Orthorhombic SrInVO4 from first principles

The starting structure is that of SrIn2O4 (Pnma), with the In on one of its sites replaced by V.

Method
VASP relaxed the atoms and the lattice in PBE+U, with PBE PAW potentials (O, V_pv, Sr_sv, In_d), a 520 eV cutoff, Gaussian smearing of 0.05 eV, U = 3.25 eV on V d and 3×7×2 k-points along the computed cell's own vectors. r2SCAN was run once at that geometry, with no U, from the same starting spins. The spins are collinear and spin–orbit coupling is left out, so no moment has an orbital part. An atom's moment is the part within a sphere round it, so the atoms' moments needn't add up to the cell's. In a test, such moments on V to Ni lay typically 0.2 to 0.4 μB from measured ordered moments. In a test, a search of spin orders like the one below ended with antiparallel spins for three in four known antiferromagnets, and with parallel ones for seven in eight ferromagnets.

Computing times, on virtual CPUs of a shared Intel Xeon server
Method | k-points | Work | Runs | Total CPU time
PBE+U (VASP) | 3×7×2 | 1 cell of 28 atoms, relaxed | 4 | 5 h
r2SCAN (VASP) | 3×7×2 | 1 cell of 28 atoms, fixed geometry | 1 | 3 h
A total includes any relaxation, mostly from another method's geometry, and further runs for band edges, spin states, other properties or references, whose cells and meshes can differ.

The PBE+U formation energy is against the pure elements, each relaxed by the same method but with no U on V. It includes the fitted corrections of Wang et al. (2021) that the Materials Project uses: −0.687 eV for each O and −1.700 eV for each V. In a test on known compounds, such values lay typically 0.05 eV per atom from measured enthalpies, and over 0.18 in one case of ten. It doesn't show whether the crystal is stable against other compounds.

Structure
The crystal is orthorhombic (Pnma). Its 28-atom cell in extended XYZ format, in Å:
28
Lattice="9.7116 0 0 0 3.2401 0 0 0 11.4022" pbc="T T T"
O 2.155 2.43 9.572
O 7.557 0.81 1.831
O 7.011 2.43 7.532
O 2.701 0.81 3.87
O 1.083 2.43 5.901
O 8.628 0.81 5.501
O 5.939 2.43 11.202
O 3.773 0.81 0.2
O 5.029 2.43 2.376
O 4.683 0.81 9.027
O 0.173 2.43 3.326
O 9.539 0.81 8.077
O 4.076 2.43 6.58
O 5.636 0.81 4.822
O 8.931 2.43 10.523
O 0.78 0.81 0.879
V 4.15 2.43 10.231
V 5.561 0.81 1.172
V 9.006 2.43 6.873
V 0.705 0.81 4.529
Sr 7.344 2.43 3.978
Sr 2.368 0.81 7.424
Sr 2.488 2.43 1.723
Sr 7.223 0.81 9.679
In 4.129 2.43 4.411
In 5.583 0.81 6.991
In 8.985 2.43 1.29
In 0.727 0.81 10.112

Spin moments in μB, in the same order of atoms:
PBE+U: −0.01 −0.01 −0.01 −0.01 −0.02 −0.02 −0.02 −0.02 −0.01 −0.01 −0.01 −0.01 0.00 0.00 0.00 0.00 1.91 1.91 1.91 1.91 0.00 0.00 0.00 0.00 0.01 0.01 0.01 0.01
r2SCAN: 0.00 0.00 0.00 0.00 −0.03 −0.03 −0.03 −0.03 −0.05 −0.05 −0.05 −0.05 0.00 0.00 0.00 0.00 1.91 1.91 1.91 1.91 0.00 0.00 0.00 0.00 0.01 0.01 0.01 0.01

Results
Property | Method and value
Net spin moment of the 28-atom cell | PBE+U gives 8.00 μB, r2SCAN gives 8.00 μB
Formation energy | PBE+U gives −2.542 eV/atom
Volume | PBE+U gives 12.81 Å³ per atom

In PBE+U the state given has parallel spins, and a gap at the computed k-points. Its spins started with sizes of 3 μB on V. The crystal was first relaxed from a start with parallel spins, and two other patterns of signs were then tried at that geometry. The first state is the one given. The nearest other had antiparallel spins that cancel, and lay within 1 meV per atom of V of it, above or below. So small a difference leaves the true order open. The relaxation kept the symmetry of the atoms and their starting spins. Any distortions of under 0.02 Å were then averaged out.